CaRh3Si2 (P6/mmm)

CaRh3Si2 was built from BaRh3Ge2 (P6/mmm) by replacing Ba by Ca, then replacing Ge by Si.

How was it computed?
Structure relaxed by r2SCAN in our DFT code. Also run on that structure: RPA@r2SCAN (VASP). Relaxed separately: the hybrid HSE06 (our DFT code).

Computing times, on virtual CPUs of a shared AMD EPYC server
Method | k-points | One run
r2SCAN (our DFT code) | 8×8×10 | 30 s on 1 CPU
r2SCAN (GPAW) | 8×8×10 | not given
r2SCAN+SOC (our DFT code) | 8×8×10 | 54 s on 1 CPU
MS1 (VASP) | 8×8×10 | not given
HSE06 (our DFT code) | 7×7×8 | 74 s on 4 CPUs
RPA@r2SCAN (VASP) | n/a | not given
PBEsol+DMFT (w2dynamics) | 14×10×10 | not given
One run is the wall time to compute the 6-atom cell from scratch, at fixed geometry with those k-points, plus any analysis of its bands, orbitals and charges, which differs between methods. The RPA's time for a cell covers about twenty starts of its program, on the primitive cell and several k-meshes, which count as one run. DMFT's k-points and times are for primitive cells, which can have fewer atoms, and one run covers its bands and all the iterations of its loop.

A machine-learned potential finds that this structure, once disturbed, distorts and gains at least 32 meV per atom. The RPA's numerical error is about 5 meV per atom in a crystal with a clear gap and 15 in one without, or at times three times that, so it doesn't resolve smaller differences. HSE06 tends to make a metal's bands too wide and its moments too large, so a GGA is often nearer to measurement. The density of states is a broadened average over interpolated bands, and can be 20% or more from the value at the Fermi level itself.

Where are the atoms?
data_CaRh3Si2
_symmetry_space_group_name_H-M 'P6/mmm'
_symmetry_Int_Tables_number 191
_cell_length_a 5.58
_cell_length_b 5.58
_cell_length_c 3.575
_cell_angle_alpha 90
_cell_angle_beta 90
_cell_angle_gamma 120
loop_
_atom_site_label
_atom_site_fract_x
_atom_site_fract_y
_atom_site_fract_z
Si1 0.3333 0.6667 0
Rh1 0 0.5 0.5
Ca1 0 0 0

What does the calculation predict?
Property | r2SCAN | HSE06 | RPA@r2SCAN
Formation energy (eV/atom) | −0.956 | −1.092 | −0.833
Volume per atom (Å³) | 16.07 | 16.01 | n/a
Bulk modulus (GPa) | n/a | 167 | n/a
Density of states at E_F (states/eV per atom) | 0.28 | 0.24 | n/a
Shear modulus (GPa) | n/a | 94 | n/a

It has no band gap in r2SCAN. It has none in HSE06 either. Dynamical mean-field theory (PBEsol+DMFT in w2dynamics; U = 4.5 eV and J = 0.67 eV on Rh d) describes the paramagnet at 600 K. Such results depend on U and J. The paramagnet is a Fermi liquid. It has a mass enhancement of 1.1 and no large unscreened d moment.

What is known of its stability?
At 0 K, LDA in our DFT code finds no imaginary vibration at the zone centre, though the machine-learned potential PET-MAD-S 1.6 finds it unstable, with imaginary vibration in a supercell of 48 atoms (down to 144i cm⁻¹).